Relaxed structures from a DFT study of Ge on As's site in GaAs (F-43m)

They can include metastable forms, forms that only their symmetry keeps from distorting, and reference structures, such as a clean host or a free molecule. Many lattices were held, and may come from another functional.

A supercell with the defect (31 As, 32 Ga and 1 Ge atoms, charge -1), relaxed in r2SCAN:
64
Lattice="0 11.3437 0 -11.3437 0 0 0 0 11.3437" pbc="T T T"
Ga -11.311 0.033 0.034
Ga -5.682 -0.001 0
Ga -8.541 2.802 0.034
Ga -2.827 2.836 0
Ga -5.672 5.672 0.007
Ga -0.001 5.662 0
Ga -8.508 8.517 0
Ga -2.837 8.507 0.007
Ge -9.925 1.419 1.417
As -4.253 1.418 1.417
As -7.087 4.256 1.405
As -1.419 4.256 1.43
As -9.925 7.09 1.417
As -4.253 7.09 1.417
As -7.087 9.924 1.43
As -1.419 9.924 1.405
Ga -8.541 0.033 2.803
Ga -2.827 -0.001 2.837
Ga -11.311 2.802 2.803
Ga -5.682 2.836 2.837
Ga -8.508 5.662 2.837
Ga -2.837 5.672 2.83
Ga -5.672 8.507 2.83
Ga -0.001 8.517 2.837
As -7.087 1.406 4.255
As -1.419 1.431 4.255
As -9.938 4.256 4.255
As -4.253 4.253 4.252
As -7.09 7.091 4.252
As -1.416 7.09 4.252
As -9.913 9.924 4.255
As -4.254 9.927 4.252
Ga -5.672 0.006 5.673
Ga -0.001 -0.001 5.663
Ga -8.508 2.836 5.663
Ga -2.837 2.829 5.673
Ga -11.338 5.672 5.673
Ga -5.674 5.669 5.67
Ga -8.515 8.507 5.673
Ga -2.834 8.509 5.67
As -9.925 1.418 7.089
As -4.253 1.418 7.089
As -7.09 4.253 7.09
As -1.416 4.253 7.089
As -9.925 7.09 7.089
As -4.253 7.09 7.089
As -7.09 9.927 7.089
As -1.416 9.927 7.09
Ga -8.508 -0.001 8.518
Ga -2.837 0.006 8.508
Ga -5.672 2.829 8.508
Ga -0.001 2.836 8.518
Ga -8.515 5.672 8.508
Ga -2.834 5.669 8.51
Ga -11.338 8.507 8.508
Ga -5.674 8.509 8.51
As -7.087 1.431 9.923
As -1.419 1.406 9.923
As -9.913 4.256 9.923
As -4.254 4.253 9.926
As -7.09 7.09 9.926
As -1.416 7.091 9.926
As -9.938 9.924 9.923
As -4.253 9.927 9.926

A supercell with the defect (107 As, 108 Ga and 1 Ge atoms, charge -1), relaxed in r2SCAN:
216
Lattice="0 17.0155 0 -17.0155 0 0 0 0 17.0155" pbc="T T T"
Ga -16.982 0.033 0.03
Ga -5.667 0.002 0.001
Ga -14.213 2.803 0.033
Ga -8.513 2.834 0.002
Ga -2.821 2.837 -0.001
Ga -11.343 5.672 0.009
Ga -5.672 5.671 -0.001
Ga -0.002 5.657 -0.001
Ga -14.182 8.503 0.002
Ga -8.507 8.509 0.001
Ga -2.835 8.508 -0.001
Ga -17.013 11.349 0.001
Ga -11.344 11.344 -0.001
Ga -5.673 11.342 0.001
Ga -14.178 14.194 -0.001
Ga -8.508 14.18 -0.001
Ga -2.836 14.179 0.008
Ga -11.358 17.014 -0.001
Ge -15.599 1.416 1.42
As -9.933 1.417 1.419
As -4.247 1.418 1.418
As -12.76 4.255 1.406
As -7.09 4.253 1.418
As -1.422 4.257 1.431
As -15.598 7.082 1.419
As -9.921 7.094 1.419
As -4.26 7.095 1.418
As -12.763 9.925 1.418
As -7.09 9.926 1.418
As -1.417 9.926 1.418
As -15.597 12.768 1.418
As -9.92 12.756 1.418
As -4.259 12.757 1.418
As -12.758 15.593 1.431
As -7.09 15.598 1.418
As -1.42 15.596 1.404
Ga -14.209 0.033 2.803
Ga -8.512 0.002 2.834
Ga -2.82 0 2.836
Ga -16.982 2.806 2.803
Ga -11.358 2.837 2.838
Ga -5.667 2.834 2.834
Ga -14.179 5.657 2.838
Ga -8.508 5.671 2.837
Ga -2.838 5.674 2.828
Ga -17.013 8.503 2.834
Ga -11.344 8.507 2.837
Ga -5.673 8.51 2.836
Ga -14.181 11.349 2.834
Ga -8.505 11.342 2.836
Ga -2.834 11.345 2.836
Ga -11.341 14.178 2.828
Ga -5.67 14.181 2.836
Ga 0 14.196 2.836
As -12.758 1.405 4.258
As -7.09 1.418 4.253
As -1.42 1.432 4.256
As -15.611 4.257 4.258
As -9.927 4.252 4.253
As -4.252 4.254 4.254
As -12.763 7.089 4.253
As -7.089 7.09 4.255
As -1.418 7.088 4.254
As -15.598 9.926 4.253
As -9.925 9.926 4.255
As -4.254 9.926 4.254
As -12.761 12.763 4.255
As -7.09 12.762 4.254
As -1.416 12.764 4.252
As -15.583 15.596 4.256
As -9.927 15.597 4.255
As -4.252 15.6 4.251
Ga -11.341 0.008 5.674
Ga -5.67 0 5.67
Ga 0 0 5.656
Ga -14.178 2.837 5.657
Ga -8.508 2.837 5.671
Ga -2.836 2.828 5.672
Ga -17.007 5.674 5.674
Ga -11.345 5.671 5.671
Ga -5.67 5.67 5.67
Ga -14.179 8.508 5.671
Ga -8.508 8.507 5.671
Ga -2.834 8.507 5.67
Ga -11.345 11.345 5.67
Ga -5.671 11.345 5.671
Ga 0 11.345 5.67
Ga -14.188 14.179 5.672
Ga -8.509 14.182 5.67
Ga -2.834 14.182 5.67
As -15.597 1.418 7.083
As -9.92 1.418 7.096
As -4.259 1.418 7.095
As -12.763 4.252 7.089
As -7.089 4.255 7.09
As -1.419 4.254 7.088
As -15.597 7.095 7.096
As -9.926 7.09 7.09
As -4.253 7.089 7.089
As -12.761 9.926 7.09
As -7.09 9.926 7.09
As -1.418 9.926 7.09
As -15.597 12.757 7.095
As -9.926 12.762 7.089
As -4.253 12.762 7.089
As -12.761 15.597 7.088
As -7.09 15.597 7.09
As -1.416 15.6 7.088
Ga -14.181 0.002 8.503
Ga -8.505 0 8.509
Ga -2.834 0 8.506
Ga -17.013 2.834 8.503
Ga -11.344 2.837 8.507
Ga -5.673 2.835 8.509
Ga -14.179 5.671 8.508
Ga -8.508 5.671 8.507
Ga -2.834 5.67 8.506
Ga -11.344 8.507 8.507
Ga -5.671 8.507 8.507
Ga 0 8.51 8.509
Ga -14.18 11.342 8.509
Ga -8.508 11.345 8.507
Ga -2.835 11.345 8.507
Ga -11.345 14.182 8.506
Ga -5.671 14.18 8.507
Ga 0 14.181 8.506
As -12.763 1.418 9.926
As -7.09 1.418 9.926
As -1.417 1.418 9.926
As -15.598 4.253 9.926
As -9.926 4.254 9.927
As -4.254 4.255 9.925
As -12.761 7.09 9.927
As -7.09 7.09 9.926
As -1.419 7.09 9.925
As -15.598 9.926 9.926
As -9.926 9.925 9.926
As -4.254 9.926 9.926
As -12.761 12.761 9.925
As -7.09 12.762 9.926
As -1.418 12.762 9.926
As -15.598 15.598 9.926
As -9.925 15.597 9.925
As -4.254 15.597 9.926
Ga -17.013 0.002 11.348
Ga -11.344 -0.001 11.344
Ga -5.673 0 11.341
Ga -14.182 2.834 11.349
Ga -8.507 2.835 11.342
Ga -2.835 2.837 11.344
Ga -11.346 5.669 11.346
Ga -5.672 5.671 11.344
Ga -0.001 5.671 11.344
Ga -14.181 8.509 11.342
Ga -8.509 8.507 11.345
Ga -2.836 8.507 11.344
Ga -11.344 11.344 11.344
Ga -5.671 11.345 11.344
Ga 0 11.342 11.341
Ga -14.179 14.18 11.344
Ga -8.508 14.18 11.344
Ga -2.834 14.182 11.345
As -15.598 1.417 12.769
As -9.921 1.417 12.757
As -4.26 1.418 12.756
As -12.762 4.253 12.764
As -7.091 4.254 12.762
As -1.417 4.252 12.763
As -15.598 7.094 12.757
As -9.927 7.089 12.763
As -4.254 7.09 12.762
As -12.761 9.925 12.762
As -7.09 9.925 12.762
As -1.419 9.926 12.761
As -15.597 12.756 12.756
As -9.926 12.761 12.762
As -4.253 12.762 12.762
As -12.763 15.599 12.763
As -7.089 15.597 12.761
As -1.418 15.597 12.763
Ga -8.508 -0.001 14.18
Ga -2.838 0.008 14.177
Ga -11.343 2.827 14.179
Ga -5.672 2.837 14.18
Ga -0.002 2.837 14.194
Ga -14.189 5.672 14.179
Ga -8.51 5.669 14.182
Ga -2.835 5.671 14.18
Ga -11.346 8.505 14.182
Ga -5.672 8.507 14.18
Ga -0.001 8.507 14.18
Ga -14.179 11.344 14.18
Ga -8.508 11.344 14.18
Ga -2.834 11.345 14.181
Ga -17.007 14.178 14.177
Ga -11.345 14.181 14.18
Ga -5.67 14.182 14.181
Ga -14.179 17.014 14.194
As -12.76 1.43 15.596
As -7.09 1.418 15.599
As -1.422 1.405 15.594
As -15.586 4.255 15.596
As -9.929 4.253 15.598
As -4.253 4.252 15.599
As -12.762 7.087 15.598
As -7.091 7.09 15.597
As -1.417 7.089 15.599
As -15.598 9.925 15.599
As -9.926 9.925 15.597
As -4.254 9.926 15.597
As -12.763 12.762 15.599
As -7.089 12.761 15.597
As -1.419 12.763 15.597
As -15.611 15.593 15.594
As -9.927 15.599 15.599
As -4.252 15.597 15.597

A supercell with the defect (31 As, 32 Ga and 1 Ge atoms, charge -1), relaxed in HSE06 with r2SCAN's correction to the forces for the k-mesh:
64
Lattice="0 11.3332 0 -11.3332 0 0 0 0 11.3332" pbc="T T T"
Ga -11.302 0.031 0.032
Ga -5.677 0 0
Ga -8.531 2.802 0.031
Ga -2.823 2.833 0
Ga -5.666 5.667 0.006
Ga 0 5.657 0
Ga -8.5 8.51 0
Ga -2.835 8.499 0.006
Ge -9.916 1.417 1.416
As -4.249 1.417 1.416
As -7.08 4.253 1.404
As -1.418 4.253 1.429
As -9.916 7.084 1.416
As -4.25 7.084 1.417
As -7.081 9.915 1.429
As -1.419 9.914 1.404
Ga -8.532 0.031 2.802
Ga -2.824 -0.001 2.834
Ga -11.302 2.802 2.802
Ga -5.677 2.833 2.834
Ga -8.5 5.656 2.834
Ga -2.834 5.667 2.828
Ga -5.666 8.499 2.828
Ga -0.001 8.509 2.834
As -4.249 4.249 4.249
As -7.084 7.084 4.249
As -1.416 7.083 4.249
As -4.25 9.918 4.249
As -7.081 1.404 4.252
As -1.419 1.429 4.252
As -9.929 4.253 4.252
As -9.904 9.914 4.252
Ga -5.666 0.006 5.668
Ga -0.001 -0.001 5.657
Ga -8.5 2.833 5.657
Ga -2.835 2.827 5.668
Ga -11.328 5.667 5.668
Ga -5.669 5.664 5.665
Ga -8.506 8.499 5.668
Ga -2.832 8.502 5.665
As -9.916 1.417 7.083
As -4.25 1.417 7.083
As -7.084 4.249 7.083
As -1.415 4.249 7.082
As -9.917 7.084 7.083
As -4.25 7.084 7.083
As -7.084 9.918 7.082
As -1.416 9.918 7.084
Ga -8.5 0 8.51
Ga -2.834 0.006 8.5
Ga -5.666 2.827 8.499
Ga 0 2.833 8.51
Ga -8.506 5.667 8.499
Ga -2.831 5.664 8.502
Ga -11.328 8.499 8.5
Ga -5.669 8.502 8.502
As -7.08 1.43 9.914
As -1.418 1.404 9.914
As -4.25 4.249 9.917
As -9.904 4.253 9.914
As -7.084 7.083 9.917
As -1.415 7.084 9.917
As -9.929 9.915 9.914
As -4.249 9.918 9.917

A supercell with the defect (31 As, 32 Ga and 1 Ge atoms, charge -1), relaxed in PBEsol with r2SCAN's correction to the forces for the k-mesh:
64
Lattice="0 11.3667 0 -11.3667 0 0 0 0 11.3667" pbc="T T T"
Ga -11.335 0.031 0.031
Ga -5.694 -0.001 0
Ga -8.557 2.81 0.032
Ga -2.832 2.841 0.001
Ga -5.683 5.684 0.007
Ga -0.001 5.672 0
Ga -8.526 8.534 0.001
Ga -2.843 8.524 0.007
Ge -9.946 1.421 1.421
As -4.263 1.421 1.421
As -7.103 4.264 1.407
As -1.422 4.264 1.434
As -9.946 7.104 1.421
As -4.262 7.104 1.42
As -7.103 9.945 1.434
As -1.421 9.946 1.406
Ga -8.556 0.031 2.81
Ga -2.831 0 2.842
Ga -11.335 2.811 2.81
Ga -5.694 2.841 2.843
Ga -8.525 5.673 2.842
Ga -2.843 5.684 2.836
Ga -5.682 8.523 2.836
Ga 0 8.536 2.842
As -7.103 1.407 4.264
As -1.421 1.435 4.263
As -9.959 4.264 4.264
As -4.261 4.262 4.261
As -7.105 7.105 4.261
As -1.419 7.105 4.26
As -9.931 9.946 4.263
As -4.262 9.948 4.26
Ga -5.682 0.005 5.685
Ga 0 0 5.673
Ga -8.526 2.841 5.674
Ga -2.843 2.835 5.685
Ga -11.361 5.684 5.685
Ga -5.686 5.681 5.682
Ga -8.532 8.524 5.685
Ga -2.84 8.527 5.681
As -9.946 1.421 7.104
As -4.262 1.421 7.104
As -7.105 4.261 7.105
As -1.419 4.262 7.103
As -9.945 7.104 7.104
As -4.262 7.105 7.104
As -7.105 9.947 7.103
As -1.419 9.948 7.104
Ga -8.525 -0.001 8.536
Ga -2.843 0.005 8.524
Ga -5.683 2.835 8.525
Ga -0.001 2.841 8.536
Ga -8.532 5.684 8.525
Ga -2.84 5.681 8.528
Ga -11.361 8.523 8.524
Ga -5.686 8.527 8.528
As -7.103 1.435 9.945
As -1.422 1.407 9.944
As -9.932 4.264 9.945
As -4.263 4.261 9.947
As -7.105 7.104 9.947
As -1.419 7.105 9.947
As -9.959 9.945 9.944
As -4.261 9.947 9.947
